Computed properties of Lu2SbAs (R-3m)

This crystal was built from Sc2SbBi (R-3m) by replacing Sc by Lu, then replacing Bi by As.

r2SCAN: meta-GGA DFT (our DFT code), gave the structure
PBEsol: plane-wave DFT (our DFT code), relaxed for itself
PET-MAD-S 1.6: machine-learned potential, relaxed for itself
revTPSS: meta-GGA DFT (VASP), at the r2SCAN geometry

Computing times, on virtual CPUs of a shared AMD EPYC server
Method | k-points | One run
r2SCAN (our DFT code) | 9×9×9 | 48 s on 1 CPU
r2SCAN (VASP) | 9×9×9 | not given
PBEsol (our DFT code) | 9×9×9 | 29 s on 1 CPU
revTPSS (VASP) | 9×9×9 | not given
HSE06 (our DFT code) | 9×9×9 | 52 s on 8 CPUs
PET-MAD-S 1.6 | n/a | under 1 s on 1 CPU
One run is the wall time to compute the 4-atom cell from scratch, at fixed geometry with those k-points, plus any analysis of its bands, orbitals and charges, which differs between methods.

The density of states is a broadened average over interpolated bands, and can be 20% or more from the value at the Fermi level itself.

{"space_group": "R-3m (No. 166, hexagonal axes)", "abc_angstrom": [4.135, 4.135, 20.516], "angles": [90, 90, 120], "sites": [["Lu", "6c", 0, 0, 0.2559], ["Sb", "3b", 0, 0, 0.5], ["As", "3a", 0, 0, 0]]}

At 0 K, PET-MAD-S 1.6 finds no imaginary vibration in a supercell of 16 atoms.

Formation energy (eV/atom): r2SCAN gives −1.443, PBEsol gives −1.228, PET-MAD-S 1.6 gives −1.456
Volume per atom (Å³): r2SCAN gives 25.32, PBEsol gives 24.39, PET-MAD-S 1.6 gives 24.94
Bulk modulus (GPa): PET-MAD-S 1.6 gives 74
Density of states within 0.4 eV of E_F (states/eV per atom): r2SCAN gives 0.13, PBEsol gives 0.18, revTPSS gives 0.17

It has no band gap in r2SCAN, and the states at the Fermi level are mainly Lu d and Sb p. It has none in HSE06 either.